Relaxed structures: ZrTiMoIr

One point defect at a time was put into ZrTiMoIr: Ti-on-Ir antisite; Mo-on-Ir antisite; H interstitial. The perfect cell has 32 atoms. Its lattice was held, and the atoms relaxed.

ZrTiMoIr (F-43m), relaxed in PBEsol:
{"group": "F-43m", "cell": {"a": 6.361}, "sites": [["Ir", "4c", 0.25, 0.25, 0.25], ["Mo", "4d", 0.25, 0.25, 0.75], ["Ti", "4b", 0, 0, 0.5], ["Zr", "4a", 0, 0, 0]]}

ZrTiMoIr (F-43m), relaxed in r2SCAN+SOC:
{"group": "F-43m", "cell": {"a": 6.412}, "sites": [["Ir", "4c", 0.25, 0.25, 0.25], ["Mo", "4d", 0.25, 0.25, 0.75], ["Ti", "4b", 0, 0, 0.5], ["Zr", "4a", 0, 0, 0]]}

A neutral Ti-on-Ir antisite in ZrTiMoIr (F-43m), 32-atom cell, relaxed in r2SCAN:
{"group": "F-43m", "cell": {"a": 12.824}, "sites": [["Ir", "4b", 0, 0, 0.5], ["Ir", "24g", 0.0003, 0.25, 0.75], ["Mo", "4c", 0.25, 0.25, 0.25], ["Mo", "4d", 0.25, 0.25, 0.75], ["Mo", "24f", 0, 0, 0.2464], ["Ti", "4a", 0, 0, 0], ["Ti", "16e", 0.1248, 0.1248, 0.3752], ["Ti", "16e", 0.1276, 0.1276, 0.8724], ["Zr", "16e", 0.1247, 0.1247, 0.6247], ["Zr", "16e", 0.1272, 0.1272, 0.1272]]}

A neutral Ti-on-Ir antisite in ZrTiMoIr (F-43m), 32-atom cell, relaxed in PBEsol:
{"group": "F-43m", "cell": {"a": 12.722}, "sites": [["Ir", "4b", 0, 0, 0.5], ["Ir", "24g", 0.0003, 0.25, 0.75], ["Mo", "4c", 0.25, 0.25, 0.25], ["Mo", "4d", 0.25, 0.25, 0.75], ["Mo", "24f", 0, 0, 0.2469], ["Ti", "4a", 0, 0, 0], ["Ti", "16e", 0.1247, 0.1247, 0.3753], ["Ti", "16e", 0.1276, 0.1276, 0.8724], ["Zr", "16e", 0.1246, 0.1246, 0.6246], ["Zr", "16e", 0.1269, 0.1269, 0.1269]]}

A neutral Ti-on-Ir antisite in ZrTiMoIr (F-43m), 32-atom cell, relaxed in r2SCAN+SOC:
{"group": "F-43m", "cell": {"a": 12.824}, "sites": [["Ir", "4b", 0, 0, 0.5], ["Ir", "24g", 0.0003, 0.25, 0.75], ["Mo", "4c", 0.25, 0.25, 0.25], ["Mo", "4d", 0.25, 0.25, 0.75], ["Mo", "24f", 0, 0, 0.2464], ["Ti", "4a", 0, 0, 0], ["Ti", "16e", 0.1248, 0.1248, 0.3752], ["Ti", "16e", 0.1277, 0.1277, 0.8723], ["Zr", "16e", 0.1246, 0.1246, 0.6246], ["Zr", "16e", 0.1271, 0.1271, 0.1271]]}

A neutral Mo-on-Ir antisite in ZrTiMoIr (F-43m), 32-atom cell, relaxed in r2SCAN:
{"group": "F-43m", "cell": {"a": 12.824}, "sites": [["Ir", "4b", 0, 0, 0.5], ["Ir", "24g", 0.0001, 0.25, 0.75], ["Mo", "4a", 0, 0, 0], ["Mo", "4c", 0.25, 0.25, 0.25], ["Mo", "4d", 0.25, 0.25, 0.75], ["Mo", "24f", 0, 0, 0.2492], ["Ti", "16e", 0.1248, 0.1248, 0.3752], ["Ti", "16e", 0.1261, 0.1261, 0.8739], ["Zr", "16e", 0.1249, 0.1249, 0.6249], ["Zr", "16e", 0.1258, 0.1258, 0.1258]]}

A neutral Mo-on-Ir antisite in ZrTiMoIr (F-43m), 32-atom cell, relaxed in PBEsol:
{"group": "F-43m", "cell": {"a": 12.722}, "sites": [["Ir", "4b", 0, 0, 0.5], ["Ir", "24g", 0.0001, 0.25, 0.75], ["Mo", "4a", 0, 0, 0], ["Mo", "4c", 0.25, 0.25, 0.25], ["Mo", "4d", 0.25, 0.25, 0.75], ["Mo", "24f", 0, 0, 0.2494], ["Ti", "16e", 0.1248, 0.1248, 0.3752], ["Ti", "16e", 0.1261, 0.1261, 0.8739], ["Zr", "16e", 0.1248, 0.1248, 0.6248], ["Zr", "16e", 0.1257, 0.1257, 0.1257]]}

A neutral Mo-on-Ir antisite in ZrTiMoIr (F-43m), 32-atom cell, relaxed in r2SCAN+SOC:
{"group": "F-43m", "cell": {"a": 12.824}, "sites": [["Ir", "4b", 0, 0, 0.5], ["Ir", "24g", 0.0001, 0.25, 0.75], ["Mo", "4a", 0, 0, 0], ["Mo", "4c", 0.25, 0.25, 0.25], ["Mo", "4d", 0.25, 0.25, 0.75], ["Mo", "24f", 0, 0, 0.2493], ["Ti", "16e", 0.1249, 0.1249, 0.3751], ["Ti", "16e", 0.1261, 0.1261, 0.8739], ["Zr", "16e", 0.1249, 0.1249, 0.6249], ["Zr", "16e", 0.1258, 0.1258, 0.1258]]}

A neutral H interstitial in ZrTiMoIr (F-43m), 32-atom cell, relaxed in r2SCAN:
33
Lattice="0 6.4118 6.4118 6.4118 0 6.4118 6.4118 6.4118 0" pbc="T T T"
Ir 1.579 1.604 1.488
Ir 4.802 4.827 1.609
H 1.907 1.928 3.146
Zr 3.203 0.013 3.207
Zr 6.419 3.214 3.208
Ti 3.263 3.288 3.221
Ti 6.374 6.398 3.214
Ir 4.799 1.62 4.815
Ir 1.595 4.823 4.815
Mo 4.801 4.825 4.801
Ir 8.005 4.826 4.813
Ir 4.802 8.029 4.813
Mo 7.996 8.02 4.894
Zr 3.203 3.227 6.429
Ti 6.401 3.214 6.402
Zr 9.619 3.232 6.4
Ti 3.19 6.425 6.402
Zr 6.384 6.408 6.431
Ti 9.603 6.426 6.423
Zr 12.796 6.408 6.399
Ti 6.402 9.627 6.423
Ir 4.798 4.822 8.018
Mo 8.008 4.819 8.017
Mo 4.794 8.032 8.017
Ir 8.002 8.027 8.023
Mo 11.217 8.03 8.019
Mo 8.006 11.241 8.019
Zr 6.4 3.227 9.619
Ti 6.4 6.425 9.621
Zr 9.602 6.443 9.62
Ti 9.615 9.639 9.621
Mo 8.001 8.026 11.223
Mo 11.21 11.234 11.216

A neutral H interstitial in ZrTiMoIr (F-43m), 32-atom cell, relaxed in PBEsol:
33
Lattice="0 6.3612 6.3612 6.3612 0 6.3612 6.3612 6.3612 0" pbc="T T T"
Ir 1.565 1.59 1.467
Ir 4.765 4.789 1.594
H 1.891 1.909 3.128
Zr 3.174 0.016 3.182
Zr 6.366 3.191 3.183
Ti 3.235 3.259 3.195
Ti 6.328 6.352 3.187
Ir 4.761 1.607 4.777
Ir 1.583 4.785 4.777
Mo 4.764 4.788 4.764
Ir 7.941 4.789 4.775
Ir 4.764 7.966 4.775
Mo 7.931 7.956 4.866
Zr 9.544 3.207 6.348
Zr 12.693 6.356 6.345
Zr 3.178 3.202 6.378
Ti 6.348 3.191 6.35
Ti 3.167 6.372 6.35
Zr 6.333 6.357 6.38
Ti 9.527 6.375 6.374
Ti 6.351 9.552 6.374
Ir 4.76 4.784 7.954
Mo 7.945 4.78 7.954
Mo 4.756 7.969 7.954
Ir 7.939 7.964 7.961
Mo 11.129 7.967 7.955
Mo 7.942 11.153 7.955
Zr 6.353 3.199 9.543
Ti 6.349 6.373 9.544
Zr 9.528 6.39 9.544
Ti 9.539 9.563 9.545
Mo 7.938 7.962 11.132
Mo 11.122 11.146 11.127

A neutral H interstitial in ZrTiMoIr (F-43m), 32-atom cell, relaxed in r2SCAN+SOC:
33
Lattice="0 6.4121 6.4121 6.4121 0 6.4121 6.4121 6.4121 0" pbc="T T T"
Ir 1.579 1.604 1.488
Ir 4.802 4.827 1.609
H 1.905 1.927 3.146
Zr 3.203 0.013 3.208
Zr 6.419 3.215 3.208
Ti 3.262 3.287 3.222
Ti 6.374 6.399 3.215
Ir 4.799 1.62 4.815
Ir 1.595 4.823 4.815
Mo 4.801 4.825 4.801
Ir 8.005 4.827 4.813
Ir 4.802 8.029 4.813
Mo 7.996 8.02 4.895
Zr 3.203 3.228 6.429
Ti 6.401 3.215 6.402
Zr 9.62 3.232 6.4
Ti 3.19 6.425 6.402
Zr 6.384 6.408 6.431
Ti 9.604 6.426 6.423
Zr 12.796 6.409 6.399
Ti 6.402 9.628 6.423
Ir 4.798 4.822 8.019
Mo 8.008 4.819 8.017
Mo 4.794 8.033 8.017
Ir 8.003 8.027 8.023
Mo 11.217 8.031 8.019
Mo 8.006 11.242 8.019
Zr 6.401 3.227 9.62
Ti 6.401 6.425 9.621
Zr 9.602 6.443 9.62
Ti 9.615 9.639 9.621
Mo 8.002 8.026 11.224
Mo 11.211 11.235 11.216
